Relaxed structures: BiFeO3

Hydrostatic pressure was applied to BiFeO3. The atoms and the lattice relaxed at each pressure.

BiFeO3 (R3c), at 2.5 GPa, spin-polarized, relaxed in PBE (VASP):
{"group": "R3c", "cell": {"a": 5.59, "c": 13.811}, "sites": [["Bi", "6a", 0, 0, 0.4967], ["Fe", "6a", 0, 0, 0.2227], ["O", "18b", 0.1006, 0.35, 0.2858]]}

BiFeO3 (R3c), at 5 GPa, spin-polarized, relaxed in PBE (VASP):
{"group": "R3c", "cell": {"a": 5.565, "c": 13.635}, "sites": [["Bi", "6a", 0, 0, 0.0056], ["Fe", "6a", 0, 0, 0.2771], ["O", "18b", 0.0171, 0.4336, 0.0468]]}

BiFeO3 (R3c), at 7.5 GPa, spin-polarized, relaxed in PBE (VASP):
{"group": "R3c", "cell": {"a": 5.543, "c": 13.476}, "sites": [["Bi", "6a", 0, 0, 0.0076], ["Fe", "6a", 0, 0, 0.2769], ["O", "18b", 0.0175, 0.4335, 0.0462]]}

BiFeO3 (R3c), at 10 GPa, spin-polarized, relaxed in PBE (VASP):
{"group": "R3c", "cell": {"a": 5.523, "c": 13.332}, "sites": [["Bi", "6a", 0, 0, 0.0094], ["Fe", "6a", 0, 0, 0.2766], ["O", "18b", 0.0179, 0.4335, 0.0457]]}
